Relaxed structures: In4Sb3I3

Biaxial strain was applied to In4Sb3I3 in the (001) plane. Positive strain is tensile. The atoms and the rest of the lattice relaxed, so that the only stress is the imposed one.

In4Sb3I3 (P2/m), unstable to distortion according to a learned potential, relaxed in PBEsol:
{"group": "P2/m", "cell": {"a": 7.287, "b": 4.636, "c": 9.804, "beta": 90.22}, "sites": [["I", "1a", 0, 0, 0], ["I", "2n", 0.1325, 0.5, 0.6696], ["In", "2m", 0.3505, 0, 0.8354], ["In", "2n", 0.2461, 0.5, 0.2389], ["Sb", "1e", 0.5, 0.5, 0], ["Sb", "2m", 0.3839, 0, 0.3816]]}

In4Sb3I3 (P2/m), -0.75% biaxial strain in the (001) plane, relaxed in PBEsol:
{"group": "P2/m", "cell": {"a": 7.232, "b": 4.6, "c": 9.85, "beta": 90.21}, "sites": [["I", "1a", 0, 0, 0], ["I", "2n", 0.134, 0.5, 0.6684], ["In", "2m", 0.352, 0, 0.8337], ["In", "2n", 0.2452, 0.5, 0.237], ["Sb", "1e", 0.5, 0.5, 0], ["Sb", "2m", 0.3811, 0, 0.3829]]}

In4Sb3I3 (P2/m), -1.5% biaxial strain in the (001) plane, relaxed in PBEsol:
{"group": "P2/m", "cell": {"a": 7.178, "b": 4.566, "c": 9.891, "beta": 90.18}, "sites": [["I", "1a", 0, 0, 0], ["I", "2n", 0.1357, 0.5, 0.6671], ["In", "2m", 0.3537, 0, 0.8318], ["In", "2n", 0.2441, 0.5, 0.2352], ["Sb", "1e", 0.5, 0.5, 0], ["Sb", "2m", 0.3777, 0, 0.3845]]}

In4Sb3I3 (P2/m), -2.25% biaxial strain in the (001) plane, relaxed in PBEsol:
{"group": "P2/m", "cell": {"a": 7.124, "b": 4.531, "c": 9.934, "beta": 90.17}, "sites": [["I", "1a", 0, 0, 0], ["I", "2n", 0.1372, 0.5, 0.6658], ["In", "2m", 0.3555, 0, 0.83], ["In", "2n", 0.243, 0.5, 0.2333], ["Sb", "1e", 0.5, 0.5, 0], ["Sb", "2m", 0.3744, 0, 0.3861]]}

In4Sb3I3 (P2/m), -2.25% biaxial strain in the (001) plane, other dimensions held, relaxed in PBEsol:
{"group": "P2/m", "cell": {"a": 7.124, "b": 4.531, "c": 9.807, "beta": 90.24}, "sites": [["I", "1a", 0, 0, 0], ["I", "2n", 0.1394, 0.5, 0.6641], ["In", "2m", 0.3575, 0, 0.8288], ["In", "2n", 0.24, 0.5, 0.2325], ["Sb", "1e", 0.5, 0.5, 0], ["Sb", "2m", 0.37, 0, 0.3879]]}
